Relaxed structures: Pd2NiSn4

In Pd2NiSn4, every Ni atom was replaced by Co, Cu or Pt. Each began in the structure of Pd2NiSn4, and the atoms and the lattice relaxed within its symmetry.

Pd2NiSn4 (C2/m), relaxed in PBEsol (VASP):
{"group": "C2/m", "cell": {"a": 13.041, "b": 3.622, "c": 6.604, "beta": 118.01}, "sites": [["Ni", "2a", 0, 0, 0], ["Pd", "4i", 0.2496, 0.5, 0.7076], ["Sn", "4i", 0.0926, 0, 0.4397], ["Sn", "4i", 0.1291, 0.5, 0.9516]]}

Pd2NiSn4 (C2/m), relaxed in optPBE-vdW (VASP):
{"group": "C2/m", "cell": {"a": 13.263, "b": 3.739, "c": 6.743, "beta": 118.05}, "sites": [["Ni", "2a", 0, 0, 0], ["Pd", "4i", 0.2484, 0.5, 0.7111], ["Sn", "4i", 0.0945, 0, 0.4408], ["Sn", "4i", 0.1281, 0.5, 0.9537]]}

Pd2CoSn4 (C2/m), relaxed in PBEsol (VASP):
{"group": "C2/m", "cell": {"a": 13.207, "b": 3.497, "c": 6.567, "beta": 116.6}, "sites": [["Co", "2a", 0, 0, 0], ["Pd", "4i", 0.2476, 0.5, 0.7], ["Sn", "4i", 0.0899, 0, 0.4331], ["Sn", "4i", 0.1302, 0.5, 0.9535]]}

Pd2CoSn4 (C2/m), relaxed in optPBE-vdW (VASP):
{"group": "C2/m", "cell": {"a": 13.396, "b": 3.711, "c": 6.614, "beta": 117.42}, "sites": [["Co", "2a", 0, 0, 0], ["Pd", "4i", 0.2484, 0.5, 0.7142], ["Sn", "4i", 0.0953, 0, 0.4422], ["Sn", "4i", 0.1245, 0.5, 0.9532]]}

Pd2CuSn4 (C2/m), relaxed in PBEsol (VASP):
{"group": "C2/m", "cell": {"a": 12.933, "b": 3.868, "c": 6.603, "beta": 120.48}, "sites": [["Cu", "2a", 0, 0, 0], ["Pd", "4i", 0.244, 0, 0.2786], ["Sn", "4i", 0.1011, 0, 0.4629], ["Sn", "4i", 0.1283, 0.5, 0.9427]]}

Pd2CuSn4 (C2/m), relaxed in optPBE-vdW (VASP):
{"group": "C2/m", "cell": {"a": 13.177, "b": 4.001, "c": 6.735, "beta": 120.42}, "sites": [["Cu", "2a", 0, 0, 0], ["Pd", "4i", 0.245, 0, 0.2756], ["Sn", "4i", 0.1036, 0, 0.4658], ["Sn", "4i", 0.128, 0.5, 0.9458]]}

Pd2PtSn4 (C2/m), relaxed in PBEsol (VASP):
{"group": "C2/m", "cell": {"a": 13.174, "b": 3.732, "c": 6.67, "beta": 117.56}, "sites": [["Pd", "4i", 0.2488, 0.5, 0.7032], ["Pt", "2a", 0, 0, 0], ["Sn", "4i", 0.0967, 0, 0.4553], ["Sn", "4i", 0.1363, 0.5, 0.9567]]}

Pd2PtSn4 (C2/m), relaxed in optPBE-vdW (VASP):
{"group": "C2/m", "cell": {"a": 13.414, "b": 3.849, "c": 6.797, "beta": 117.48}, "sites": [["Pd", "4i", 0.2469, 0.5, 0.7048], ["Pt", "2a", 0, 0, 0], ["Sn", "4i", 0.0982, 0, 0.4556], ["Sn", "4i", 0.1355, 0.5, 0.96]]}

Pd2PtSn4 (C2/m), held on the lattice of Pd2NiSn4, relaxed in r2SCAN (VASP):
{"group": "C2/m", "cell": {"a": 13.038, "b": 3.709, "c": 6.647, "beta": 118.28}, "sites": [["Pd", "4i", 0.2483, 0.5, 0.7025], ["Pt", "2a", 0, 0, 0], ["Sn", "4i", 0.0953, 0, 0.4544], ["Sn", "4i", 0.1363, 0.5, 0.9551]]}

Pd2PtSn4 (C2/m), held on the lattice of Pd2NiSn4, relaxed in PBEsol (VASP):
{"group": "C2/m", "cell": {"a": 13.041, "b": 3.622, "c": 6.604, "beta": 118.0}, "sites": [["Pd", "4i", 0.2499, 0, 0.2997], ["Pt", "2a", 0, 0, 0], ["Sn", "4i", 0.0943, 0, 0.454], ["Sn", "4i", 0.1368, 0.5, 0.9506]]}

Pd2PtSn4 (C2/m), held on the lattice of Pd2NiSn4, relaxed in optPBE-vdW (VASP):
{"group": "C2/m", "cell": {"a": 13.263, "b": 3.739, "c": 6.743, "beta": 118.05}, "sites": [["Pd", "4i", 0.2484, 0.5, 0.7021], ["Pt", "2a", 0, 0, 0], ["Sn", "4i", 0.0956, 0, 0.4538], ["Sn", "4i", 0.136, 0.5, 0.9537]]}
